Relaxed structures: YO

Films of YO with (001) faces were cut to different thicknesses. Each has the bulk's composition, and bare surfaces. The in-plane lattice was held at the bulk's, and all atoms relaxed.

YO (Fm-3m), relaxed in PBE (Quantum ESPRESSO):
{"group": "Fm-3m", "cell": {"a": 4.822}, "sites": [["O", "4a", 0, 0, 0], ["Y", "4b", 0, 0, 0.5]]}

The (001) surface of YO (Fm-3m), 7.2 Å film, relaxed in PBE (Quantum ESPRESSO):
6
Lattice="3.4093 0 0 0 3.4093 0 0 0 17.8211" pbc="T T F"
O 1.705 1.705 6.45
Y 0 0 6.555
O 0 0 8.911
Y 1.705 1.705 8.911
Y 0 0 11.266
O 1.705 1.705 11.371

The (001) surface of YO (Fm-3m), 9.6 Å film, relaxed in PBE (Quantum ESPRESSO):
8
Lattice="3.4093 0 0 0 3.4093 0 0 0 20.2317" pbc="T T F"
Y 0 0 6.457
O 1.705 1.705 6.572
O 0 0 8.682
Y 1.705 1.705 8.992
Y 0 0 11.24
O 1.705 1.705 11.549
O 0 0 13.66
Y 1.705 1.705 13.775

The (001) surface of YO (Fm-3m), 12.1 Å film, relaxed in PBE (Quantum ESPRESSO):
10
Lattice="3.4093 0 0 0 3.4093 0 0 0 22.6422" pbc="T T F"
O 1.705 1.705 6.42
Y 0 0 6.54
O 0 0 8.928
Y 1.705 1.705 8.858
Y 0 0 11.321
O 1.705 1.705 11.321
O 0 0 13.714
Y 1.705 1.705 13.785
Y 0 0 16.102
O 1.705 1.705 16.223

The (001) surface of YO (Fm-3m), 14.5 Å film, relaxed in PBE (Quantum ESPRESSO):
12
Lattice="3.4093 0 0 0 3.4093 0 0 0 25.0528" pbc="T T F"
Y 0 0 6.475
O 1.705 1.705 6.503
O 0 0 8.745
Y 1.705 1.705 8.931
Y 0 0 11.212
O 1.705 1.705 11.466
O 0 0 13.587
Y 1.705 1.705 13.84
Y 0 0 16.122
O 1.705 1.705 16.308
O 0 0 18.55
Y 1.705 1.705 18.578
